Computed properties of NaZnGa2 (Cmcm)

This crystal was modelled from SrZnGa2 (Cmcm) by replacing Sr by Na.

Method
We optimised the atoms and lattice with plane-wave PBEsol in VASP, keeping the symmetry. For comparison we relaxed it with the machine-learned potential MACE-MPA-0.

Computing times, on virtual CPUs of a shared Intel Xeon server
Method | k-points | One run
PBEsol (VASP) | 8×8×5 | 65 s on 4 CPUs
MACE-MPA-0 | n/a | under 1 s on 1 CPU
One run is the wall time to compute the 8-atom cell from scratch, at fixed geometry with those k-points, plus any analysis of its bands, orbitals and charges, which differs between methods.

The density of states is a broadened average over interpolated bands, and can be 20% or more from the value at the Fermi level itself.

Structure
The crystal is orthorhombic (Cmcm). Its primitive cell in fractional coordinates:
a, b, c = 5.434, 5.434, 6.776 Å; α, β, γ = 90°, 90°, 133.11°
Zn 0.2156 0.7844 0.25
Zn 0.7844 0.2156 0.75
Ga 0.6302 0.3698 0.0561
Ga 0.3698 0.6302 0.9439
Ga 0.3698 0.6302 0.5561
Ga 0.6302 0.3698 0.4439
Na 0.925 0.075 0.25
Na 0.075 0.925 0.75

Stability
At 0 K, MACE-MPA-0 finds no imaginary vibration in a supercell of 64 atoms.

Properties
Property | Method and value
Formation energy (eV/atom) | PBEsol gives −0.102, MACE-MPA-0 gives −0.119
Volume per atom (Å³) | PBEsol gives 18.26, MACE-MPA-0 gives 19.49
Bulk modulus (GPa) | MACE-MPA-0 gives 37
Density of states at E_F (states/eV per atom) | PBEsol gives 0.24

It has no band gap in PBEsol.